Orthorhombic Ti2ZrTaGe4Si4 from first principles

This crystal was modelled from TiTaGe2Si2 (F222; itself made from TiSi2 by substitution) by replacing 50% of the Ta by Zr in an ordered pattern.

Method
We optimised the atoms and lattice with plane-wave r2SCAN in VASP, keeping the symmetry. For comparison we relaxed it with PBEsol (VASP) and the machine-learned potential PET-OMAD-S.

Computing times, on virtual CPUs of a shared Intel Xeon server
Method | k-points | One run
r2SCAN (VASP) | 6×5×5 | not given
r2SCAN (GPAW) | 6×5×5 | 10 min on 8 CPUs
PBEsol (VASP) | 6×5×5 | not given
LAK (VASP) | 6×5×5 | not given
PET-OMAD-S | n/a | under 1 s on 1 CPU
One run is the wall time to compute the 12-atom cell from scratch, at fixed geometry with those k-points, plus any analysis of its bands, orbitals and charges, which differs between methods.

The density of states is a broadened average over interpolated bands, and can be 20% or more from the value at the Fermi level itself.

Structure
Orthorhombic, C222 (No. 21), with a = 8.572 Å, b = 8.760 Å, c = 4.988 Å
Si 8l (0.093, 0.254, 0.247)
Ti 4k (1/4, 3/4, 0.249)
Ge 4f (0.340, 0, 1/2), 4e (0.166, 0, 0)
Zr 2d (0, 0, 1/2)
Ta 2b (0, 1/2, 0)

Stability
At 0 K, PET-OMAD-S finds no imaginary vibration in a supercell of 24 atoms. Its r2SCAN energy of mixing from TiTaGe2Si2 and TiZrGe2Si2 in the F222 structure is −3 meV/atom.

Properties
Formation energy (eV/atom): r2SCAN gives −0.414, PBEsol gives −0.545, PET-OMAD-S gives −0.550
Volume per atom (Å³): r2SCAN gives 15.61, PBEsol gives 15.33, PET-OMAD-S gives 15.36
Bulk modulus (GPa): PET-OMAD-S gives 133
Density of states within 0.4 eV of E_F (states/eV per atom): r2SCAN gives 0.27, PBEsol gives 0.28

It has no band gap in r2SCAN.